Relaxed structures: In8Te2Se3S3

One point defect at a time was put into a sheet of In8Te2Se3S3: Se-on-In antisite (site 7 of 8); In-on-Se antisite (site 2 of 3); Te vacancy (site 2 of 2). The perfect cell has 32 atoms. Its lattice was held, and the atoms relaxed.

A sheet of In8Te2Se3S3, relaxed in r2SCAN:
32
Lattice="14.0105 0 0 0 8.1204 0 0 0 18.6966" pbc="T T F"
Se 1.155 2.03 6.509
Se 1.155 6.09 6.509
S 11.588 0 6.732
S 11.588 4.06 6.732
S 4.704 0 6.787
S 8.136 2.03 6.836
S 4.704 4.06 6.787
S 8.136 6.09 6.836
In 13.946 0 7.738
In 13.946 4.06 7.738
In 3.504 2.03 7.806
In 3.504 6.09 7.806
In 6.998 0 7.921
In 10.483 2.03 7.853
In 6.998 4.06 7.921
In 10.483 6.09 7.853
In 13.981 0 10.53
In 13.981 4.06 10.53
In 3.392 2.03 10.599
In 3.392 6.09 10.599
In 6.981 0 10.721
In 10.573 2.03 10.65
In 6.981 4.06 10.721
In 10.573 6.09 10.65
Se 1.059 2.03 11.816
Se 1.059 6.09 11.816
Se 11.736 0 11.882
Se 11.736 4.06 11.882
Te 4.548 0 12.147
Te 4.548 4.06 12.147
Te 8.233 2.03 12.204
Te 8.233 6.09 12.204

A sheet of In8Te2Se3S3, relaxed in PBEsol:
32
Lattice="13.8652 0 0 0 8.0366 0 0 0 18.6966" pbc="T T F"
Se 1.141 2.009 6.507
Se 1.141 6.027 6.507
S 11.468 0 6.725
S 11.468 4.018 6.725
S 4.655 0 6.774
S 8.053 2.009 6.821
S 4.655 4.018 6.774
S 8.053 6.027 6.821
In 13.801 0 7.759
In 3.467 2.009 7.816
In 13.801 4.018 7.759
In 3.467 6.027 7.816
In 6.926 0 7.926
In 10.376 2.009 7.867
In 6.926 4.018 7.926
In 10.376 6.027 7.867
In 13.837 0 10.529
In 13.837 4.018 10.529
In 3.359 2.009 10.586
In 10.462 2.009 10.642
In 3.359 6.027 10.586
In 10.462 6.027 10.642
In 6.907 0 10.701
In 6.907 4.018 10.701
Se 1.052 2.009 11.834
Se 1.052 6.027 11.834
Se 11.611 0 11.898
Se 11.611 4.018 11.898
Te 4.504 0 12.146
Te 4.504 4.018 12.146
Te 8.142 2.009 12.2
Te 8.142 6.027 12.2

A neutral Se-on-In antisite (site 7 of 8) in a sheet of In8Te2Se3S3, 32-atom cell, spin-polarized, relaxed in r2SCAN (doubtful: the cell, or its vacuum, may be too small for this result):
32
Lattice="14.0105 0 0 0 8.1204 0 0 0 18.6966" pbc="T T F"
Se 1.135 2.03 6.492
Se 1.079 6.09 6.49
S 11.549 0.025 6.749
S 11.549 4.035 6.749
S 4.705 4.094 6.669
S 4.705 8.087 6.669
S 8.117 6.09 6.918
S 8.049 2.03 6.957
In 3.522 2.03 7.624
In 3.474 6.09 7.656
In 13.908 0.013 7.76
In 13.908 4.047 7.76
In 10.431 2.03 7.911
In 10.491 6.09 7.876
In 6.908 4.086 7.988
In 6.908 8.095 7.988
Se 3.892 2.03 10.128
In 3.216 6.09 10.431
In 0.012 0.102 10.544
In 0.012 3.958 10.544
In 10.479 2.03 10.714
In 10.693 6.09 10.66
In 6.867 4.15 10.79
In 6.867 8.031 10.79
Se 1.366 2.03 11.673
Se 0.982 6.09 11.768
Se 11.768 0.053 11.903
Se 11.768 4.007 11.903
Te 8.049 2.03 12.21
Te 8.379 6.09 12.205
Te 4.611 4.669 12.47
Te 4.611 7.512 12.47

A neutral Se-on-In antisite (site 7 of 8) in a sheet of In8Te2Se3S3, 32-atom cell, spin-polarized, relaxed in PBEsol (doubtful: the cell, or its vacuum, may be too small for this result):
32
Lattice="13.8652 0 0 0 8.0366 0 0 0 18.6966" pbc="T T F"
Se 1.047 6.027 6.462
Se 1.156 2.009 6.571
S 11.432 0.025 6.743
S 4.653 4.04 6.681
S 11.432 3.993 6.743
S 4.653 8.015 6.681
S 7.977 2.009 6.923
S 8.047 6.027 6.883
In 3.416 6.027 7.647
In 3.521 2.009 7.724
In 13.758 4.024 7.794
In 13.758 8.031 7.794
In 10.327 2.009 7.923
In 10.388 6.027 7.894
In 6.856 4.046 7.98
In 6.856 8.008 7.98
Se 4.006 2.009 10.228
In 3.139 6.027 10.389
In 0.004 0.095 10.555
In 0.004 3.924 10.555
In 10.352 2.009 10.705
In 10.569 6.027 10.662
In 6.772 4.093 10.752
In 6.772 7.962 10.752
Se 1.427 2.009 11.613
Se 0.961 6.027 11.811
Se 11.633 0.058 11.924
Se 11.633 3.96 11.924
Te 7.95 2.009 12.202
Te 8.258 6.027 12.193
Te 4.517 4.593 12.387
Te 4.517 7.462 12.387

A neutral In-on-Se antisite (site 2 of 3) in a sheet of In8Te2Se3S3, 32-atom cell, spin-polarized, relaxed in r2SCAN:
32
Lattice="14.0105 0 0 0 8.1204 0 0 0 18.6966" pbc="T T F"
S 11.568 0 6.539
Se 1.157 2.024 6.515
Se 1.157 6.097 6.515
S 11.637 4.06 6.627
S 4.69 0 6.795
S 8.121 2.029 6.788
S 8.121 6.091 6.788
S 4.685 4.06 6.868
In 13.87 0 7.696
In 10.512 2.022 7.722
In 13.951 4.06 7.734
In 10.512 6.099 7.722
In 3.477 2.008 7.843
In 3.477 6.113 7.843
In 6.997 0 7.885
In 7.024 4.06 7.891
In 13.462 0 10.489
In 10.898 1.91 10.516
In 0.01 4.06 10.536
In 10.898 6.21 10.516
In 3.332 1.97 10.639
In 3.332 6.15 10.639
In 7.021 0 10.686
In 7.098 4.06 10.696
Se 0.935 1.92 11.773
Se 11.742 4.06 11.826
Se 0.935 6.201 11.773
Te 8.464 1.98 12.089
Te 4.58 4.06 12.092
Te 8.464 6.14 12.089
Te 4.62 0 12.181
In 11.276 0 13.155

A neutral In-on-Se antisite (site 2 of 3) in a sheet of In8Te2Se3S3, 32-atom cell, spin-polarized, relaxed in PBEsol:
32
Lattice="13.8652 0 0 0 8.0366 0 0 0 18.6966" pbc="T T F"
S 11.46 0 6.525
Se 1.144 2.003 6.524
Se 1.144 6.033 6.524
S 11.526 4.018 6.61
S 4.639 0 6.792
S 8.035 2.006 6.768
S 8.035 6.031 6.768
S 4.634 4.018 6.866
In 13.725 0 7.731
In 10.407 2.001 7.717
In 10.407 6.036 7.717
In 13.805 4.018 7.763
In 6.926 0 7.894
In 3.44 1.986 7.866
In 6.957 4.018 7.894
In 3.44 6.051 7.866
In 13.316 0 10.505
In 10.803 1.878 10.485
In 0.01 4.018 10.546
In 10.803 6.158 10.485
In 3.296 1.948 10.64
In 3.296 6.089 10.64
In 6.947 0 10.674
In 7.037 4.018 10.678
Se 0.923 1.896 11.802
Se 11.598 4.018 11.829
Se 0.923 6.141 11.802
Te 8.399 1.955 12.081
Te 4.548 4.018 12.094
Te 8.399 6.081 12.081
Te 4.581 0 12.192
In 11.05 0 13.104

A neutral Te vacancy (site 2 of 2) in a sheet of In8Te2Se3S3, 32-atom cell, relaxed in r2SCAN:
31
Lattice="14.0105 0 0 0 8.1204 0 0 0 18.6966" pbc="T T F"
S 4.707 0 6.583
Se 1.134 2.03 6.559
Se 1.134 6.09 6.559
S 11.582 0 6.772
S 8.15 2.017 6.832
S 4.707 4.06 6.783
S 11.602 4.06 6.844
S 8.15 6.103 6.832
In 3.545 1.971 7.733
In 3.545 6.149 7.733
In 13.928 0 7.789
In 13.969 4.06 7.829
In 6.931 0 7.875
In 10.467 2.014 7.909
In 7.017 4.06 7.883
In 10.467 6.106 7.909
In 13.987 0 10.578
In 3.617 1.76 10.561
In 0.096 4.06 10.627
In 3.617 6.361 10.561
In 6.458 0 10.68
In 10.517 1.99 10.713
In 7.002 4.06 10.665
In 10.517 6.131 10.713
Se 1.255 1.955 11.805
Se 1.255 6.165 11.805
Se 11.74 4.06 11.889
Se 11.746 0 11.958
Te 4.537 4.06 12.018
Te 8.046 1.928 12.135
Te 8.046 6.193 12.135

A neutral Te vacancy (site 2 of 2) in a sheet of In8Te2Se3S3, 32-atom cell, relaxed in PBEsol:
31
Lattice="13.8652 0 0 0 8.0366 0 0 0 18.6966" pbc="T T F"
S 4.66 0 6.556
Se 1.119 2.01 6.559
Se 1.119 6.027 6.559
S 11.461 0 6.77
S 8.068 1.994 6.82
S 4.659 4.018 6.772
S 11.482 4.018 6.842
S 8.068 6.043 6.82
In 3.511 1.944 7.74
In 3.511 6.093 7.74
In 13.782 0 7.811
In 6.853 0 7.883
In 10.358 1.993 7.926
In 6.947 4.018 7.885
In 13.823 4.018 7.853
In 10.358 6.044 7.926
In 3.593 1.727 10.545
In 3.593 6.31 10.545
In 13.842 0 10.579
In 0.101 4.018 10.63
In 6.937 4.018 10.645
In 6.358 0 10.662
In 10.404 1.966 10.708
In 10.404 6.07 10.708
Se 1.259 1.933 11.819
Se 1.259 6.104 11.819
Se 11.614 4.018 11.905
Se 11.624 0 11.978
Te 4.49 4.018 12.004
Te 7.947 1.895 12.128
Te 7.947 6.142 12.128
